Relaxed structures: Ti2TaVC2

In Ti2TaVC2, every Ti atom was replaced by Nb, Mo or W. Each began in the structure of Ti2TaVC2, and the atoms and the lattice relaxed within its symmetry.

Ti2TaVC2 (Cm), relaxed in AM05 (VASP):
{"group": "Cm", "cell": {"a": 9.6, "b": 3.036, "c": 5.244, "beta": 100.33}, "sites": [["C", "2a", 0.2461, 0, 0.7526], ["C", "2a", 0.252, 0.5, 0.2467], ["Ta", "2a", 0.1244, 0, 0.3733], ["Ti", "2a", 0.3698, 0, 0.1178], ["Ti", "2a", 0.3712, 0.5, 0.6289], ["V", "2a", 0.1365, 0.5, 0.8807]]}

Ti2TaVC2 (Cm), relaxed in MS-PBEl (VASP):
{"group": "Cm", "cell": {"a": 9.689, "b": 3.059, "c": 5.285, "beta": 100.26}, "sites": [["C", "2a", 0.246, 0, 0.7523], ["C", "2a", 0.2509, 0.5, 0.2465], ["Ta", "2a", 0.1251, 0, 0.3742], ["Ti", "2a", 0.37, 0, 0.1183], ["Ti", "2a", 0.3718, 0.5, 0.6282], ["V", "2a", 0.1361, 0.5, 0.8805]]}

Ti2TaVC2 (Cm), relaxed in r2SCAN+SOC (our DFT code):
{"group": "Cm", "cell": {"a": 9.69, "b": 3.049, "c": 5.279, "beta": 99.98}, "sites": [["C", "2a", 0.2463, 0, 0.753], ["C", "2a", 0.2511, 0.5, 0.2459], ["Ta", "2a", 0.1249, 0, 0.3754], ["Ti", "2a", 0.3694, 0, 0.1172], ["Ti", "2a", 0.3709, 0.5, 0.6268], ["V", "2a", 0.1373, 0.5, 0.8816]]}

Ti2TaVC2 (Cm), relaxed in HSE06 (our DFT code):
{"group": "Cm", "cell": {"a": 9.636, "b": 3.014, "c": 5.276, "beta": 98.13}, "sites": [["C", "2a", 0.2463, 0, 0.7558], ["C", "2a", 0.2513, 0.5, 0.2427], ["Ta", "2a", 0.1245, 0, 0.383], ["Ti", "2a", 0.3685, 0.5, 0.6191], ["Ti", "2a", 0.3702, 0, 0.1111], ["V", "2a", 0.1391, 0.5, 0.8883]]}

Nb2TaVC2 (Cm), relaxed in PBEsol (our DFT code):
{"group": "Cm", "cell": {"a": 10.884, "b": 3.074, "c": 5.238, "beta": 116.92}, "sites": [["C", "2a", 0.2446, 0.5, 0.2392], ["C", "2a", 0.2461, 0, 0.7513], ["Nb", "2a", 0.3742, 0, 0.2027], ["Nb", "2a", 0.3804, 0.5, 0.7033], ["Ta", "2a", 0.1206, 0, 0.2988], ["V", "2a", 0.134, 0.5, 0.8046]]}

Nb2TaVC2 (Cm), relaxed in r2SCAN+SOC (our DFT code):
{"group": "Cm", "cell": {"a": 11.032, "b": 3.085, "c": 5.284, "beta": 117.7}, "sites": [["C", "2a", 0.2447, 0.5, 0.2392], ["C", "2a", 0.2454, 0, 0.7505], ["Nb", "2a", 0.375, 0, 0.2064], ["Nb", "2a", 0.3805, 0.5, 0.7076], ["Ta", "2a", 0.1214, 0, 0.2954], ["V", "2a", 0.133, 0.5, 0.8009]]}

Nb2TaVC2 (Cm), relaxed in HSE06 (our DFT code):
{"group": "Cm", "cell": {"a": 10.993, "b": 3.069, "c": 5.251, "beta": 117.61}, "sites": [["C", "2a", 0.2449, 0.5, 0.2376], ["C", "2a", 0.2451, 0, 0.7518], ["Nb", "2a", 0.3749, 0, 0.2071], ["Nb", "2a", 0.3798, 0.5, 0.7069], ["Ta", "2a", 0.1216, 0, 0.2952], ["V", "2a", 0.1338, 0.5, 0.8015]]}

Mo2TaVC2 (Cm), relaxed in r2SCAN+SOC (our DFT code):
{"group": "Cm", "cell": {"a": 9.757, "b": 3.006, "c": 5.191, "beta": 100.45}, "sites": [["C", "2a", 0.2476, 0, 0.7517], ["C", "2a", 0.25, 0.5, 0.2475], ["Mo", "2a", 0.3721, 0, 0.1231], ["Mo", "2a", 0.377, 0.5, 0.629], ["Ta", "2a", 0.1193, 0, 0.372], ["V", "2a", 0.134, 0.5, 0.8767]]}

Mo2TaVC2 (Cm), relaxed in HSE06 (our DFT code):
{"group": "Cm", "cell": {"a": 9.685, "b": 2.994, "c": 5.168, "beta": 100.04}, "sites": [["C", "2a", 0.2468, 0, 0.7526], ["C", "2a", 0.2507, 0.5, 0.2468], ["Mo", "2a", 0.3719, 0, 0.121], ["Mo", "2a", 0.3755, 0.5, 0.6269], ["Ta", "2a", 0.1188, 0, 0.3723], ["V", "2a", 0.1364, 0.5, 0.8804]]}

W2TaVC2 (Cm), relaxed in AM05 (VASP):
{"group": "Cm", "cell": {"a": 9.757, "b": 2.973, "c": 5.137, "beta": 100.35}, "sites": [["C", "2a", 0.2472, 0, 0.7512], ["C", "2a", 0.25, 0.5, 0.2478], ["Ta", "2a", 0.1194, 0, 0.3717], ["V", "2a", 0.1321, 0.5, 0.8763], ["W", "2a", 0.3737, 0, 0.123], ["W", "2a", 0.3777, 0.5, 0.63]]}

W2TaVC2 (Cm), relaxed in MS-PBEl (VASP):
{"group": "Cm", "cell": {"a": 9.807, "b": 2.989, "c": 5.166, "beta": 100.23}, "sites": [["C", "2a", 0.2472, 0, 0.751], ["C", "2a", 0.2499, 0.5, 0.2479], ["Ta", "2a", 0.1195, 0, 0.3723], ["V", "2a", 0.1316, 0.5, 0.8768], ["W", "2a", 0.3737, 0, 0.1225], ["W", "2a", 0.3781, 0.5, 0.6294]]}

W2TaVC2 (Cm), relaxed in r2SCAN+SOC (our DFT code):
{"group": "Cm", "cell": {"a": 9.825, "b": 2.988, "c": 5.166, "beta": 100.29}, "sites": [["C", "2a", 0.2471, 0, 0.7518], ["C", "2a", 0.2495, 0.5, 0.247], ["Ta", "2a", 0.1195, 0, 0.3726], ["V", "2a", 0.1323, 0.5, 0.8759], ["W", "2a", 0.3736, 0, 0.1232], ["W", "2a", 0.378, 0.5, 0.6295]]}

W2TaVC2 (Cm), relaxed in HSE06 (our DFT code):
{"group": "Cm", "cell": {"a": 9.787, "b": 2.981, "c": 5.15, "beta": 100.32}, "sites": [["C", "2a", 0.2463, 0, 0.7522], ["C", "2a", 0.2494, 0.5, 0.2465], ["Ta", "2a", 0.1192, 0, 0.3719], ["V", "2a", 0.1346, 0.5, 0.8773], ["W", "2a", 0.3731, 0, 0.1231], ["W", "2a", 0.3774, 0.5, 0.629]]}

Mo2TaVC2 (Cm), held on the lattice of Ti2TaVC2, relaxed in PBEsol (our DFT code):
{"group": "Cm", "cell": {"a": 9.603, "b": 3.035, "c": 5.246, "beta": 100.27}, "sites": [["C", "2a", 0.2481, 0, 0.7516], ["C", "2a", 0.251, 0.5, 0.2479], ["Mo", "2a", 0.3711, 0, 0.1203], ["Mo", "2a", 0.3753, 0.5, 0.6277], ["Ta", "2a", 0.1201, 0, 0.3733], ["V", "2a", 0.1345, 0.5, 0.8791]]}

Mo2TaVC2 (Cm), held on the lattice of Ti2TaVC2, relaxed in r2SCAN+SOC (our DFT code):
{"group": "Cm", "cell": {"a": 9.689, "b": 3.049, "c": 5.279, "beta": 99.96}, "sites": [["C", "2a", 0.2479, 0, 0.7518], ["C", "2a", 0.2501, 0.5, 0.2474], ["Mo", "2a", 0.3712, 0, 0.1199], ["Mo", "2a", 0.3755, 0.5, 0.6259], ["Ta", "2a", 0.1203, 0, 0.3753], ["V", "2a", 0.135, 0.5, 0.8797]]}

Mo2TaVC2 (Cm), held on the lattice of Ti2TaVC2, relaxed in HSE06 (our DFT code):
{"group": "Cm", "cell": {"a": 9.636, "b": 3.013, "c": 5.277, "beta": 98.06}, "sites": [["C", "2a", 0.247, 0, 0.7533], ["C", "2a", 0.2508, 0.5, 0.2459], ["Mo", "2a", 0.3714, 0, 0.1131], ["Mo", "2a", 0.3736, 0.5, 0.6185], ["Ta", "2a", 0.1199, 0, 0.3814], ["V", "2a", 0.1372, 0.5, 0.8877]]}
